Relaxed structures: RhCo2Ni8

Biaxial strain was applied to RhCo2Ni8 in the (010) plane. Positive strain is tensile. Indices refer to the conventional cell of the ordered crystal (C2/m). The atoms and the rest of the lattice relaxed, so that the only stress is the imposed one.

RhCo2Ni8 (C2/m), -0.8% biaxial strain in the (010) plane, spin-polarized, relaxed in PBEsol (VASP):
{"group": "C2/m", "cell": {"a": 12.553, "b": 3.521, "c": 5.489, "beta": 105.08}, "sites": [["Co", "4i", 0.2271, 0.5, 0.6323], ["Ni", "4i", 0.0486, 0.5, 0.7225], ["Ni", "4i", 0.0932, 0, 0.458], ["Ni", "4i", 0.139, 0.5, 0.1892], ["Ni", "4i", 0.1847, 0, 0.9112], ["Rh", "2a", 0, 0, 0]]}

RhCo2Ni8 (C2/m), -1.6% biaxial strain in the (010) plane, spin-polarized, relaxed in PBEsol (VASP):
{"group": "C2/m", "cell": {"a": 12.451, "b": 3.553, "c": 5.445, "beta": 105.08}, "sites": [["Co", "4i", 0.2273, 0.5, 0.6326], ["Ni", "4i", 0.0487, 0.5, 0.7229], ["Ni", "4i", 0.0933, 0, 0.4589], ["Ni", "4i", 0.1386, 0.5, 0.1893], ["Ni", "4i", 0.185, 0, 0.9114], ["Rh", "2a", 0, 0, 0]]}

RhCo2Ni8 (C2/m), -2.4% biaxial strain in the (010) plane, spin-polarized, relaxed in PBEsol (VASP):
{"group": "C2/m", "cell": {"a": 12.35, "b": 3.586, "c": 5.4, "beta": 105.08}, "sites": [["Co", "4i", 0.2275, 0.5, 0.6329], ["Ni", "4i", 0.0488, 0.5, 0.7234], ["Ni", "4i", 0.0933, 0, 0.4599], ["Ni", "4i", 0.1382, 0.5, 0.1894], ["Ni", "4i", 0.1853, 0, 0.9116], ["Rh", "2a", 0, 0, 0]]}

RhCo2Ni8 (C2/m), -2.4% biaxial strain in the (010) plane, other dimensions held, spin-polarized, relaxed in PBEsol (VASP):
{"group": "C2/m", "cell": {"a": 12.35, "b": 3.488, "c": 5.4, "beta": 105.08}, "sites": [["Co", "4i", 0.2273, 0.5, 0.6329], ["Ni", "4i", 0.0486, 0.5, 0.7225], ["Ni", "4i", 0.0931, 0, 0.4589], ["Ni", "4i", 0.1389, 0.5, 0.1894], ["Ni", "4i", 0.1849, 0, 0.9112], ["Rh", "2a", 0, 0, 0]]}
